Relaxed structures: BaNi2Si

Films of BaNi2Si with (100) faces were cut to different thicknesses. Each has the bulk's composition, and bare surfaces. The in-plane lattice was held at the bulk's, and all atoms relaxed.

BaNi2Si (Pmmn), relaxed in PBEsol:
{"group": "Pmmn", "origin": 2, "cell": {"a": 4.003, "b": 6.451, "c": 5.948}, "sites": [["Ba", "2a", 0.25, 0.25, 0.1225], ["Ni", "4e", 0.25, 0.0639, 0.5978], ["Si", "2b", 0.25, 0.75, 0.4044]]}

The (100) surface of BaNi2Si (Pmmn), 4.0 Å film, relaxed in r2SCAN:
8
Lattice="6.4938 0 0 0 6.0423 0 0 0 15.0014" pbc="T T F"
Ba 3.247 0.799 6.135
Si 0 2.834 6.586
Ni 2.054 3.737 6.624
Ni 4.44 3.737 6.624
Ni 1.193 2.305 8.378
Ni 5.301 2.305 8.378
Si 3.247 3.208 8.416
Ba 0 5.244 8.867

The (100) surface of BaNi2Si (Pmmn), 4.0 Å film, relaxed in PBEsol:
8
Lattice="6.4512 0 0 0 5.9482 0 0 0 15.0014" pbc="T T F"
Ba 3.226 0.807 6.178
Si 0 2.793 6.568
Ni 2.038 3.719 6.643
Ni 4.413 3.719 6.643
Ni 1.187 2.23 8.358
Ni 5.264 2.23 8.358
Si 3.226 3.156 8.434
Ba 0 5.141 8.823

The (100) surface of BaNi2Si (Pmmn), 8.0 Å film, relaxed in r2SCAN:
16
Lattice="6.4938 0 0 0 6.0423 0 0 0 19.0041" pbc="T T F"
Ba 3.247 1.062 5.952
Si 0 2.771 6.601
Ni 2.052 3.758 6.634
Ni 4.442 3.758 6.634
Ba 0 5.474 8.375
Ni 1.21 2.47 8.509
Ni 5.284 2.47 8.509
Si 3.247 3.56 8.546
Si 0 2.482 10.458
Ni 2.037 3.572 10.495
Ni 4.457 3.572 10.495
Ba 3.247 0.568 10.629
Ni 1.195 2.284 12.37
Ni 5.299 2.284 12.37
Si 3.247 3.271 12.403
Ba 0 4.981 13.052

The (100) surface of BaNi2Si (Pmmn), 8.0 Å film, relaxed in PBEsol:
16
Lattice="6.4512 0 0 0 5.9482 0 0 0 19.0041" pbc="T T F"
Ba 3.226 1.043 6.054
Si 0 2.728 6.599
Ni 2.034 3.73 6.641
Ni 4.417 3.73 6.641
Ba 0 5.372 8.389
Ni 1.208 2.414 8.509
Ni 5.243 2.414 8.509
Si 3.226 3.53 8.551
Si 0 2.418 10.454
Ni 2.018 3.534 10.495
Ni 4.434 3.534 10.495
Ba 3.226 0.576 10.615
Ni 1.192 2.218 12.363
Ni 5.259 2.218 12.363
Si 3.226 3.221 12.405
Ba 0 4.905 12.951

The (100) surface of BaNi2Si (Pmmn), 10.0 Å film, relaxed in r2SCAN:
20
Lattice="6.4938 0 0 0 6.0423 0 0 0 21.0055" pbc="T T F"
Ba 3.247 0.973 5.91
Si 0 2.601 6.605
Ni 2.042 3.643 6.635
Ni 4.452 3.643 6.635
Ba 0 5.365 8.289
Ni 1.206 2.363 8.537
Ni 5.287 2.363 8.537
Si 3.247 3.448 8.523
Ba 3.247 0.578 10.503
Si 0 2.381 10.503
Ni 2.052 3.494 10.503
Ni 4.441 3.494 10.503
Ni 1.206 2.363 12.469
Ni 5.287 2.363 12.469
Si 3.247 3.448 12.482
Ba 0 5.365 12.717
Si 0 2.601 14.4
Ni 2.042 3.643 14.37
Ni 4.452 3.643 14.37
Ba 3.247 0.973 15.095

The (100) surface of BaNi2Si (Pmmn), 10.0 Å film, relaxed in PBEsol:
20
Lattice="6.4512 0 0 0 5.9482 0 0 0 21.0055" pbc="T T F"
Ba 3.226 0.95 6.028
Si 0 2.574 6.614
Ni 2.024 3.618 6.647
Ni 4.428 3.618 6.647
Ba 0 5.261 8.34
Ni 1.205 2.297 8.538
Ni 5.246 2.297 8.538
Si 3.226 3.408 8.535
Ba 3.226 0.581 10.503
Si 0 2.309 10.503
Ni 2.029 3.448 10.503
Ni 4.422 3.448 10.503
Ni 1.205 2.297 12.468
Ni 5.246 2.297 12.468
Si 3.226 3.408 12.47
Ba 0 5.261 12.666
Si 0 2.574 14.392
Ni 2.024 3.618 14.358
Ni 4.428 3.618 14.358
Ba 3.226 0.95 14.977
